Relaxed structures: Y4Ga3Al

One point defect at a time was put into Y4Ga3Al: Y-on-Ga antisite (site 3 of 3); Y vacancy (next to 2 Al and 5 Ga); Al-on-Y antisite (next to 2 Al and 5 Ga). The perfect cell has 32 atoms. Its lattice was held, and the atoms relaxed.

A neutral Y-on-Ga antisite (site 3 of 3) in Y4Ga3Al (Pmm2), 32-atom cell, relaxed in r2SCAN:
{"group": "Fmm2", "cell": {"a": 8.723, "b": 16.316, "c": 21.829}, "sites": [["Al", "8b", 0.25, 0.25, 0.1604], ["Al", "8d", 0.2476, 0, 0.16], ["Ga", "4a", 0, 0, 0.4076], ["Ga", "8c", 0, 0.1254, 0.4838], ["Ga", "8c", 0, 0.1288, 0.9889], ["Ga", "8c", 0, 0.2433, 0.9089], ["Ga", "16e", 0.2473, 0.1253, 0.2336], ["Y", "4a", 0, 0, 0.2674], ["Y", "4a", 0, 0, 0.7584], ["Y", "4a", 0, 0, 0.9044], ["Y", "8b", 0.25, 0.25, 0.0155], ["Y", "8c", 0, 0.1255, 0.6246], ["Y", "8c", 0, 0.1261, 0.1266], ["Y", "8c", 0, 0.2453, 0.7663], ["Y", "8d", 0.2441, 0, 0.5166], ["Y", "16e", 0.2327, 0.1335, 0.3743]]}

A neutral Y-on-Ga antisite (site 3 of 3) in Y4Ga3Al (Pmm2), 32-atom cell, relaxed in PBEsol:
{"group": "Fmm2", "cell": {"a": 8.591, "b": 16.131, "c": 21.72}, "sites": [["Al", "8b", 0.25, 0.25, 0.0897], ["Al", "8d", 0.2482, 0, 0.0905], ["Ga", "4a", 0, 0, 0.8425], ["Ga", "8c", 0, 0.1256, 0.7663], ["Ga", "8c", 0, 0.1286, 0.261], ["Ga", "8c", 0, 0.2438, 0.3411], ["Ga", "16e", 0.2469, 0.1252, 0.0158], ["Y", "4a", 0, 0, 0.3459], ["Y", "4a", 0, 0, 0.4907], ["Y", "4a", 0, 0, 0.982], ["Y", "8b", 0.25, 0.25, 0.2339], ["Y", "8c", 0, 0.1254, 0.6264], ["Y", "8c", 0, 0.1259, 0.1238], ["Y", "8c", 0, 0.246, 0.4829], ["Y", "8d", 0.2446, 0, 0.7333], ["Y", "16e", 0.234, 0.1333, 0.8762]]}

A neutral Y vacancy (next to 2 Al and 5 Ga) in Y4Ga3Al (Pmm2), 32-atom cell, relaxed in r2SCAN:
{"group": "Fmm2", "cell": {"a": 8.723, "b": 16.316, "c": 21.829}, "sites": [["Al", "8b", 0.25, 0.25, 0.1595], ["Al", "8d", 0.2462, 0, 0.1616], ["Ga", "4a", 0, 0, 0.4059], ["Ga", "4a", 0, 0, 0.9167], ["Ga", "8c", 0, 0.1254, 0.4806], ["Ga", "8c", 0, 0.1277, 0.985], ["Ga", "8c", 0, 0.2496, 0.4077], ["Ga", "16e", 0.2481, 0.126, 0.2333], ["Y", "4a", 0, 0, 0.265], ["Y", "8b", 0.25, 0.25, 0.0135], ["Y", "8c", 0, 0.1245, 0.6275], ["Y", "8c", 0, 0.1256, 0.1249], ["Y", "8c", 0, 0.2472, 0.2664], ["Y", "8d", 0.2431, 0, 0.5146], ["Y", "16e", 0.2435, 0.1228, 0.8756]]}

A neutral Y vacancy (next to 2 Al and 5 Ga) in Y4Ga3Al (Pmm2), 32-atom cell, relaxed in PBEsol:
{"group": "Fmm2", "cell": {"a": 8.591, "b": 16.131, "c": 21.72}, "sites": [["Al", "8b", 0.25, 0.25, 0.0902], ["Al", "8d", 0.2454, 0, 0.0897], ["Ga", "4a", 0, 0, 0.3343], ["Ga", "4a", 0, 0, 0.8439], ["Ga", "8c", 0, 0.1257, 0.7687], ["Ga", "8c", 0, 0.1278, 0.2651], ["Ga", "8c", 0, 0.2492, 0.8426], ["Ga", "16e", 0.2474, 0.1247, 0.5158], ["Y", "4a", 0, 0, 0.9838], ["Y", "8b", 0.25, 0.25, 0.2355], ["Y", "8c", 0, 0.1255, 0.6242], ["Y", "8c", 0, 0.1256, 0.1265], ["Y", "8c", 0, 0.2454, 0.9825], ["Y", "8d", 0.2438, 0, 0.7348], ["Y", "16e", 0.2438, 0.123, 0.3749]]}

A neutral Al-on-Y antisite (next to 2 Al and 5 Ga) in Y4Ga3Al (Pmm2), 32-atom cell, relaxed in r2SCAN:
{"group": "Fmm2", "cell": {"a": 8.723, "b": 16.316, "c": 21.829}, "sites": [["Al", "4a", 0, 0, 0.7488], ["Al", "8b", 0.25, 0.25, 0.1612], ["Al", "8d", 0.2482, 0, 0.6613], ["Ga", "4a", 0, 0, 0.4067], ["Ga", "4a", 0, 0, 0.9149], ["Ga", "8c", 0, 0.1256, 0.4813], ["Ga", "8c", 0, 0.127, 0.9848], ["Ga", "8c", 0, 0.2493, 0.4081], ["Ga", "16e", 0.2496, 0.1249, 0.2349], ["Y", "4a", 0, 0, 0.2668], ["Y", "8b", 0.25, 0.25, 0.0143], ["Y", "8c", 0, 0.1238, 0.1261], ["Y", "8c", 0, 0.1259, 0.6266], ["Y", "8c", 0, 0.2473, 0.2679], ["Y", "8d", 0.2449, 0, 0.5142], ["Y", "16e", 0.2438, 0.1229, 0.8762]]}

A neutral Al-on-Y antisite (next to 2 Al and 5 Ga) in Y4Ga3Al (Pmm2), 32-atom cell, relaxed in PBEsol:
{"group": "Fmm2", "cell": {"a": 8.591, "b": 16.131, "c": 21.72}, "sites": [["Al", "4a", 0, 0, 0.4968], ["Al", "8b", 0.25, 0.25, 0.0893], ["Al", "8d", 0.2496, 0, 0.5895], ["Ga", "4a", 0, 0, 0.3367], ["Ga", "4a", 0, 0, 0.8433], ["Ga", "8c", 0, 0.1256, 0.7681], ["Ga", "8c", 0, 0.1268, 0.2654], ["Ga", "8c", 0, 0.2491, 0.8422], ["Ga", "16e", 0.2497, 0.1247, 0.0147], ["Y", "4a", 0, 0, 0.9823], ["Y", "8b", 0.25, 0.25, 0.2352], ["Y", "8c", 0, 0.1238, 0.1247], ["Y", "8c", 0, 0.1258, 0.6241], ["Y", "8c", 0, 0.2474, 0.9814], ["Y", "8d", 0.2451, 0, 0.7354], ["Y", "16e", 0.2443, 0.1231, 0.3746]]}
